Computed properties of ScZnGaAl (Pmmm)

The starting structure is a calculated one from the Alexandria database (agm005204129).

We optimised the atoms and lattice with plane-wave r2SCAN in our DFT code, keeping the symmetry. For comparison we relaxed it with PBEsol (our DFT code).

Computing times, on virtual CPUs of a shared AMD EPYC server
Method | k-points | One run
r2SCAN (our DFT code) | 9×9×9 | 26 s on 1 CPU
PBEsol (our DFT code) | 9×9×9 | 20 s on 1 CPU
SCAN (GPAW) | 9×9×9 | not given
mBEEF (VASP) | 9×9×9 | not given
HSE06 (our DFT code) | 7×7×7 | 43 s on 2 CPUs
One run is the wall time to compute the 4-atom cell from scratch, at fixed geometry with those k-points, plus any analysis of its bands, orbitals and charges, which differs between methods.

The plasma energy is the unscreened one, from the bands' slopes on the Fermi surface, which was sampled on a fine grid of its own, and not on the k-mesh. It is not the plasmon's energy, which is shifted by transitions between bands. Among metals that have been measured, Drude fits to optical data mostly come within 10% of such values for simple and noble metals. They are up to about 40% lower for transition metals and their compounds, and lower still for strongly correlated ones. The mean over directions is a root mean square. The resistivity is only the part that phonons cause in a perfect, ordered crystal, by the Boltzmann equation with harmonic phonons and no thermal expansion. In tests, half of 74 compounds measured 1.1 to 2 times r2SCAN's value, or 1.2 to 2.1 times PBEsol's, in part from their defects. A quarter measured more, carbides often several times as much, and a few about a third less than was computed. The mean over directions is the inverse of the mean conductivity, and is near a polycrystal's value.

The crystal is orthorhombic (Pmmm). Its primitive cell in POSCAR format:
ScZnGaAl
1.0
4.0015 0 0
0 4.043 0
0 0 4.0955
Al Sc Zn Ga
1 1 1 1
Direct
0 0.5 0.5
0 0 0
0.5 0 0.5
0.5 0.5 0

Method | Formation energy (eV/atom) | Volume per atom (Å³) | Resistivity from phonons at 300 K (mean over directions), in μΩ cm | Drude plasma energy (mean over directions), in eV
r2SCAN | −0.487 | 16.56 | 8.5 | 5.69
PBEsol | −0.487 | 16.26 | 8.7 | 5.51

It has no band gap in r2SCAN. It has none in HSE06 either.

At 0 K, r2SCAN finds no imaginary vibration in a supercell of 108 atoms.